Relaxed structures: HfZrSi2Se8

Superlattices of HfZrSi2Se8 and HfZrGe2Se8 were built with (001) interfaces. Each has n planes of Si and then n of Ge, and n was varied. Each stands free: its atoms and lattice relaxed, so the two kinds of layer share one in-plane lattice. The two pure crystals are given unstrained, in the same structure.

HfZrSi2Se8 (I-4), relaxed in r2SCAN (VASP):
{"group": "I-4", "cell": {"a": 6.169, "c": 13.951}, "sites": [["Hf", "2c", 0, 0.5, 0.25], ["Se", "8g", 0.1761, 0.7305, 0.4148], ["Se", "8g", 0.1782, 0.2299, 0.8342], ["Si", "2b", 0, 0, 0.5], ["Si", "2d", 0, 0.5, 0.75], ["Zr", "2a", 0, 0, 0]]}

HfZrSiGeSe8 (I-4), 1 + 1 superlattice, relaxed in r2SCAN (VASP):
{"group": "I-4", "cell": {"a": 6.22, "c": 13.98}, "sites": [["Ge", "2d", 0, 0.5, 0.75], ["Hf", "2c", 0, 0.5, 0.25], ["Se", "8g", 0.1806, 0.7358, 0.4138], ["Se", "8g", 0.1839, 0.2183, 0.8371], ["Si", "2b", 0, 0, 0.5], ["Zr", "2a", 0, 0, 0]]}

HfZrSiGeSe8 (I-4), 1 + 1 superlattice, relaxed in PBEsol (VASP):
{"group": "I-4", "cell": {"a": 6.187, "c": 13.768}, "sites": [["Ge", "2d", 0, 0.5, 0.75], ["Hf", "2c", 0, 0.5, 0.25], ["Se", "8g", 0.1842, 0.7349, 0.4105], ["Se", "8g", 0.1878, 0.2176, 0.8408], ["Si", "2b", 0, 0, 0.5], ["Zr", "2a", 0, 0, 0]]}

HfZrSiGeSe8 (P2), 2 + 2 superlattice, relaxed in PBEsol (VASP):
{"group": "P2", "cell": {"a": 6.187, "b": 13.764, "c": 6.194, "beta": 90.11}, "sites": [["Ge", "1a", 0, 0.4992, 0], ["Ge", "1b", 0, 0.2509, 0.5], ["Hf", "1b", 0, 0.7517, 0.5], ["Hf", "1c", 0.5, 0.2478, 0], ["Se", "2e", 0.1834, 0.5929, 0.2841], ["Se", "2e", 0.1857, 0.158, 0.7842], ["Se", "2e", 0.2312, 0.8386, 0.1823], ["Se", "2e", 0.2313, 0.9106, 0.6802], ["Se", "2e", 0.2807, 0.4075, 0.811], ["Se", "2e", 0.2814, 0.3415, 0.3091], ["Se", "2e", 0.3136, 0.6621, 0.7364], ["Se", "2e", 0.3155, 0.0888, 0.2367], ["Si", "1c", 0.5, 0.7506, 0], ["Si", "1d", 0.5, 0.9994, 0.5], ["Zr", "1a", 0, 0.9983, 0], ["Zr", "1d", 0.5, 0.5023, 0.5]]}

HfZrGe2Se8 (I-4), relaxed in PBEsol (VASP):
{"group": "I-4", "cell": {"a": 6.24, "c": 13.786}, "sites": [["Ge", "2b", 0, 0, 0.5], ["Ge", "2d", 0, 0.5, 0.75], ["Hf", "2c", 0, 0.5, 0.25], ["Se", "8g", 0.1886, 0.7223, 0.4075], ["Se", "8g", 0.1907, 0.222, 0.8415], ["Zr", "2a", 0, 0, 0]]}
